Relaxed structures: Zr3PtPd2Zn3

Films of Zr3PtPd2Zn3 with (10-10) faces were cut to different thicknesses. Each has the bulk's composition, and bare surfaces. Indices refer to the conventional cell of the ordered crystal (P-62m). The in-plane lattice was held at the bulk's, and all atoms relaxed.

Zr3PtPd2Zn3 (P-62m), relaxed in PBEsol (VASP):
{"group": "P-62m", "cell": {"a": 7.123, "c": 3.47}, "sites": [["Pd", "2d", "1/3", "2/3", 0.5], ["Pt", "1a", 0, 0, 0], ["Zn", "3g", 0, 0.2702, 0.5], ["Zr", "3f", 0, 0.606, 0]]}

The (10-10) surface of Zr3PtPd2Zn3 (P-62m), 6.2 Å film, relaxed in r2SCAN (VASP):
9
Lattice="7.1566 0 0 0 3.521 0 0 0 17.8603" pbc="T T F"
Zr 2.168 0 6.685
Pd 0.02 1.76 6.921
Zn 4.547 1.76 7.159
Pt 3.571 0 8.93
Zr 6.379 0 8.93
Zn 1.628 1.76 8.93
Zn 4.547 1.76 10.702
Pd 0.02 1.76 10.939
Zr 2.168 0 11.176

The (10-10) surface of Zr3PtPd2Zn3 (P-62m), 6.2 Å film, relaxed in PBEsol (VASP):
9
Lattice="7.1225 0 0 0 3.47 0 0 0 17.8603" pbc="T T F"
Zr 2.136 0 6.692
Pd 0.021 1.735 6.92
Zn 4.541 1.735 7.182
Pt 3.548 0 8.93
Zr 6.366 0 8.93
Zn 1.617 1.735 8.93
Zn 4.541 1.735 10.678
Pd 0.021 1.735 10.94
Zr 2.136 0 11.169

The (10-10) surface of Zr3PtPd2Zn3 (P-62m), 12.3 Å film, relaxed in r2SCAN (VASP):
18
Lattice="7.1566 0 0 0 3.521 0 0 0 24.0284" pbc="T T F"
Zr 2.195 0 6.71
Pd 0.039 1.76 6.875
Zn 4.553 1.76 7.135
Pt 3.574 0 8.948
Zr 6.403 0 8.874
Zn 1.649 1.76 8.981
Zn 4.529 1.76 10.595
Pd 7.128 1.76 10.956
Zr 2.137 0 11.4
Zr 5.715 0 12.628
Pd 3.549 1.76 13.072
Zn 0.95 1.76 13.433
Zn 5.227 1.76 15.047
Pt 7.152 0 15.08
Zr 2.824 0 15.155
Zn 0.975 1.76 16.894
Pd 3.617 1.76 17.153
Zr 5.773 0 17.318

The (10-10) surface of Zr3PtPd2Zn3 (P-62m), 12.3 Å film, relaxed in PBEsol (VASP):
18
Lattice="7.1225 0 0 0 3.47 0 0 0 24.0284" pbc="T T F"
Zr 2.16 0 6.733
Pd 0.039 1.735 6.894
Zn 4.55 1.735 7.163
Zr 6.376 0 8.889
Pt 3.554 0 8.954
Zn 1.628 1.735 8.995
Zn 4.514 1.735 10.603
Pd 7.096 1.735 10.971
Zr 2.135 0 11.391
Zr 5.696 0 12.638
Pd 3.535 1.735 13.058
Zn 0.953 1.735 13.425
Zn 5.189 1.735 15.034
Zr 2.814 0 15.139
Pt 7.115 0 15.075
Zn 0.989 1.735 16.865
Pd 3.6 1.735 17.135
Zr 5.721 0 17.296

The (10-10) surface of Zr3PtPd2Zn3 (P-62m), 18.5 Å film, relaxed in r2SCAN (VASP):
27
Lattice="7.1566 0 0 0 3.521 0 0 0 30.1966" pbc="T T F"
Zr 2.214 0 6.703
Pd 0.053 1.76 6.861
Zn 4.575 1.76 7.127
Pt 3.588 0 8.939
Zr 6.418 0 8.86
Zn 1.656 1.76 8.975
Zn 4.546 1.76 10.581
Pd 7.138 1.76 10.951
Zr 2.136 0 11.388
Zr 5.727 0 12.652
Pd 3.548 1.76 13.05
Zn 0.922 1.76 13.431
Zr 2.796 0 15.098
Pt 7.133 0 15.098
Zn 5.222 1.76 15.098
Zn 0.922 1.76 16.765
Pd 3.548 1.76 17.147
Zr 5.727 0 17.544
Zr 2.136 0 18.808
Pd 7.138 1.76 19.246
Zn 4.546 1.76 19.616
Zn 1.656 1.76 21.222
Pt 3.588 0 21.258
Zr 6.418 0 21.336
Zn 4.575 1.76 23.069
Pd 0.053 1.76 23.335
Zr 2.214 0 23.494

The (10-10) surface of Zr3PtPd2Zn3 (P-62m), 18.5 Å film, relaxed in PBEsol (VASP):
27
Lattice="7.1225 0 0 0 3.47 0 0 0 30.1966" pbc="T T F"
Zr 2.172 0 6.731
Pd 0.045 1.735 6.892
Zn 4.562 1.735 7.159
Zr 6.386 0 8.889
Pt 3.566 0 8.95
Zn 1.636 1.735 8.991
Zn 4.53 1.735 10.602
Pd 7.108 1.735 10.973
Zr 2.139 0 11.385
Zr 5.707 0 12.669
Pd 3.538 1.735 13.052
Zn 0.932 1.735 13.424
Zr 2.784 0 15.098
Pt 7.105 0 15.098
Zn 5.186 1.735 15.098
Zn 0.932 1.735 16.772
Pd 3.538 1.735 17.144
Zr 5.707 0 17.527
Zr 2.139 0 18.812
Pd 7.108 1.735 19.224
Zn 4.53 1.735 19.594
Pt 3.566 0 21.246
Zn 1.636 1.735 21.206
Zr 6.386 0 21.307
Zn 4.562 1.735 23.037
Pd 0.045 1.735 23.305
Zr 2.172 0 23.466
